Relaxed structures: PbSiP2

In PbSiP2, every Si atom was replaced by Ge or Sn. Each began in the structure of PbSiP2, and the atoms and the lattice relaxed within its symmetry.

PbGeP2 (P3m1), held on the lattice of PbSiP2, relaxed in PBE+D3(BJ) (VASP):
{"group": "P3m1", "cell": {"a": 3.721, "c": 8.463}, "sites": [["Ge", "1a", 0, 0, 0.0393], ["P", "1a", 0, 0, 0.311], ["P", "1b", "1/3", "2/3", 0.918], ["Pb", "1b", "1/3", "2/3", 0.4918]]}
